Triclinic NiNbVO6 from first principles

NiNbVO6 was derived from CuV2O6 (P-1) by replacing 50% of the V by Nb in an ordered pattern, then replacing Cu by Ni.

How was it computed?
PBEsol: plane-wave DFT (our DFT code), gave the structure
HSE06: hybrid DFT (our DFT code), relaxed for itself
r2SCAN: meta-GGA DFT (our DFT code), relaxed for itself

Computing times, on virtual CPUs of a shared Intel Xeon server
Method | k-points | One run
PBEsol (our DFT code) | 9×7×5 | 4.6 min on 6 CPUs
r2SCAN (our DFT code) | 9×7×5 | 2.1 min on 6 CPUs
r2SCAN (VASP) | 9×7×5 | not given
DD-RSH-CAM (our DFT code) | 5×4×3 | 4.7 min on 2 CPUs
HSE06 (our DFT code) | 9×7×5 | 5.6 min on 16 CPUs
RPA@r2SCAN (VASP) | n/a | not given
PBEsol+DMFT (w2dynamics) | 10×8×6 | not given
One run is the wall time to compute the 9-atom cell from scratch, at fixed geometry with those k-points, plus any analysis of its bands, orbitals and charges, which differs between methods. One run of DD-RSH-CAM (our DFT code) leaves out the run for its permittivity. The RPA's time for a cell covers about twenty starts of its program, on the primitive cell and several k-meshes, which count as one run. DMFT's k-points and times are for primitive cells, which can have fewer atoms, and one run covers its bands and all the iterations of its loop.

The cell's proportions changed by 30% as it relaxed. Bulk NiNbVO6 was computed with parallel spins. At its relaxed geometry under PBEsol, the lower of two antiparallel starts ends within 15 meV per magnetic atom, so the true order is left open.

Where are the atoms?
The crystal is triclinic (P1). Its primitive cell in POSCAR format:
NiNbVO6
1.0
3.602 0.147 -0.1658
1.546 4.7698 0.3619
0.2938 2.0615 6.1305
O Nb V Ni
6 1 1 1
Direct
0.0106 0.9691 0.721
0.9723 0.0513 0.2864
0.352 0.2842 0.9121
0.702 0.6803 0.1053
0.3158 0.382 0.4249
0.6926 0.6214 0.5492
0.1858 0.6311 0.6488
0.8298 0.3699 0.3488
0.9391 0.0105 0.0035

What is known of its stability?
At 0 K, PBEsol finds no imaginary vibration at the zone centre. The machine-learned potential SevenNet-l3i5 relaxes the crystal into a higher symmetry, or very nearly so. The RPA's numerical error is about 5 meV per atom in a crystal with a clear gap and 15 in one without (40 in a magnetic metal), or at times three times that, so it doesn't resolve smaller differences. Its formation energies count from magnetic elements whose own energies can be 0.1 to 0.2 eV per atom off. In RPA@r2SCAN (VASP), at the PBEsol geometry and so with some strain energy, this crystal's formation energy from the elements is −2.177 eV/atom.

What does the calculation predict?
Property | PBEsol | HSE06 | r2SCAN
Band gap (eV) | 0.47 | 3.59 | 1.83
Formation energy (eV/atom) | −2.064 | −2.294 | −2.327
Spin moment per atom (μB) | 0.22 | 0.22 | 0.22
Volume per atom (Å³) | 11.22 | 11.56 | 11.39
Bulk modulus (GPa) | n/a | n/a | 108
Harmonic-mean hole mass (m_e) | n/a | 1.38 | n/a

In PBEsol the valence edge is mainly O p and Ni d; the conduction edge is mainly Ni d. Dynamical mean-field theory (PBEsol+DMFT in w2dynamics; U = 8.9 eV and J = 0.93 eV on Ni d; U = 5.8 eV and J = 0.64 eV on V d; a static U of 8 eV on O p) describes the paramagnet at 600 K. Such results depend on U and J, and a gap is typically 0.6 eV off. The paramagnet is an insulator, whose states are 61% V and Ni d just below the gap and 78% just above. It has a gap of about 2.4 eV and unscreened d moments of up to 1.8 μB.